Relaxed structures: HfSn3S8

In HfSn3S8, one S atom in 32 (next to 3 Sn) was replaced by P, Sb or Bi. All runs used one cell of 48 atoms, in which the atoms and the lattice relaxed.

P substituting for S (next to 3 Sn) in HfSn3S8 (R-3m), 1 in 32, spin-polarized, relaxed in r2SCAN:
{"group": "R3m", "cell": {"a": 14.844, "c": 17.969}, "sites": [["Hf", "3a", 0, 0, 0.503], ["Hf", "9b", 0.1703, 0.3406, 0.8318], ["P", "3a", 0, 0, 0.7441], ["S", "3a", 0, 0, 0.2552], ["S", "9b", 0.0005, 0.5002, 0.2531], ["S", "9b", 0.002, 0.501, 0.7464], ["S", "9b", 0.0809, 0.1617, 0.4182], ["S", "9b", 0.0869, 0.1737, 0.9135], ["S", "9b", 0.1624, 0.0812, 0.5848], ["S", "9b", 0.1677, 0.0838, 0.0799], ["S", "18c", 0.0064, 0.2577, 0.7505], ["S", "18c", 0.0872, 0.4164, 0.9181], ["Sn", "9b", 0.0854, 0.1709, 0.6684], ["Sn", "9b", 0.1661, 0.0831, 0.3354], ["Sn", "18c", 0.0013, 0.2502, 0.9986]]}

P substituting for S (next to 3 Sn) in HfSn3S8 (R-3m), 1 in 32, spin-polarized, relaxed in PBE:
{"group": "R3m", "cell": {"a": 15.013, "c": 18.076}, "sites": [["Hf", "3a", 0, 0, 0.5031], ["Hf", "9b", 0.1709, 0.3419, 0.8312], ["P", "3a", 0, 0, 0.7453], ["S", "3a", 0, 0, 0.2556], ["S", "9b", 0.0012, 0.5006, 0.2532], ["S", "9b", 0.0025, 0.5012, 0.7464], ["S", "9b", 0.0805, 0.1611, 0.4188], ["S", "9b", 0.0876, 0.1753, 0.9125], ["S", "9b", 0.1615, 0.0807, 0.5842], ["S", "9b", 0.1679, 0.0839, 0.0797], ["S", "18c", 0.0073, 0.2584, 0.7512], ["S", "18c", 0.0879, 0.4165, 0.9178], ["Sn", "9b", 0.0851, 0.1703, 0.6688], ["Sn", "9b", 0.1662, 0.0831, 0.3357], ["Sn", "18c", 0.0014, 0.2504, 0.9983]]}

Sb substituting for S (next to 3 Sn) in HfSn3S8 (R-3m), 1 in 32, spin-polarized, relaxed in r2SCAN:
{"group": "R3m", "cell": {"a": 14.933, "c": 17.941}, "sites": [["Hf", "3a", 0, 0, 0.5059], ["Hf", "9b", 0.175, 0.35, 0.829], ["S", "3a", 0, 0, 0.2561], ["S", "9b", 0.0014, 0.5007, 0.2525], ["S", "9b", 0.0042, 0.5021, 0.7449], ["S", "9b", 0.0803, 0.1606, 0.4195], ["S", "9b", 0.0891, 0.1782, 0.909], ["S", "9b", 0.1616, 0.0808, 0.5863], ["S", "9b", 0.1639, 0.0819, 0.0754], ["S", "18c", 0.0092, 0.2639, 0.7514], ["S", "18c", 0.0892, 0.4184, 0.9185], ["Sb", "3a", 0, 0, 0.7697], ["Sn", "9b", 0.0865, 0.1731, 0.6694], ["Sn", "9b", 0.1652, 0.0826, 0.3369], ["Sn", "18c", 0.0022, 0.251, 0.9965]]}

Sb substituting for S (next to 3 Sn) in HfSn3S8 (R-3m), 1 in 32, spin-polarized, relaxed in PBE:
{"group": "R3m", "cell": {"a": 15.102, "c": 18.033}, "sites": [["Hf", "3a", 0, 0, 0.5074], ["Hf", "9b", 0.1767, 0.3533, 0.8275], ["S", "3a", 0, 0, 0.2566], ["S", "9b", 0.0037, 0.5018, 0.2526], ["S", "9b", 0.0062, 0.5031, 0.7442], ["S", "9b", 0.0799, 0.1598, 0.421], ["S", "9b", 0.0901, 0.1802, 0.9057], ["S", "9b", 0.1606, 0.0803, 0.5872], ["S", "9b", 0.163, 0.0815, 0.0735], ["S", "18c", 0.0104, 0.266, 0.7527], ["S", "18c", 0.0905, 0.4189, 0.9182], ["Sb", "3a", 0, 0, 0.7764], ["Sn", "9b", 0.0859, 0.1719, 0.6714], ["Sn", "9b", 0.1649, 0.0825, 0.3377], ["Sn", "18c", 0.002, 0.2513, 0.9953]]}

Bi substituting for S (next to 3 Sn) in HfSn3S8 (R-3m), 1 in 32, spin-polarized, relaxed in r2SCAN:
{"group": "R3m", "cell": {"a": 14.798, "c": 18.514}, "sites": [["Bi", "3a", 0, 0, 0.1567], ["Hf", "3a", 0, 0, 0.503], ["Hf", "9b", 0.0098, 0.5049, 0.5077], ["S", "3a", 0, 0, 0.7507], ["S", "9b", 0.0821, 0.1643, 0.4305], ["S", "9b", 0.0841, 0.1683, 0.9225], ["S", "9b", 0.1617, 0.0809, 0.5899], ["S", "9b", 0.167, 0.334, 0.0766], ["S", "9b", 0.1696, 0.3392, 0.5916], ["S", "9b", 0.1747, 0.0874, 0.086], ["S", "18c", 0.0084, 0.2553, 0.7496], ["S", "18c", 0.0824, 0.4121, 0.911], ["Sn", "9b", 0.082, 0.1639, 0.6691], ["Sn", "9b", 0.1559, 0.0779, 0.3409], ["Sn", "18c", 0.0045, 0.2616, 0.9969]]}

Bi substituting for S (next to 3 Sn) in HfSn3S8 (R-3m), 1 in 32, spin-polarized, relaxed in PBE:
{"group": "R3m", "cell": {"a": 14.973, "c": 18.638}, "sites": [["Bi", "3a", 0, 0, 0.1556], ["Hf", "3a", 0, 0, 0.5022], ["Hf", "9b", 0.0112, 0.5056, 0.5084], ["S", "3a", 0, 0, 0.7506], ["S", "9b", 0.0816, 0.1633, 0.4303], ["S", "9b", 0.0841, 0.1681, 0.9223], ["S", "9b", 0.1607, 0.0803, 0.5891], ["S", "9b", 0.1668, 0.3335, 0.0768], ["S", "9b", 0.1699, 0.3399, 0.5914], ["S", "9b", 0.1759, 0.0879, 0.087], ["S", "18c", 0.0098, 0.2561, 0.75], ["S", "18c", 0.0826, 0.4111, 0.9108], ["Sn", "9b", 0.0818, 0.1637, 0.6689], ["Sn", "9b", 0.1573, 0.0786, 0.3405], ["Sn", "18c", 0.0042, 0.261, 0.997]]}
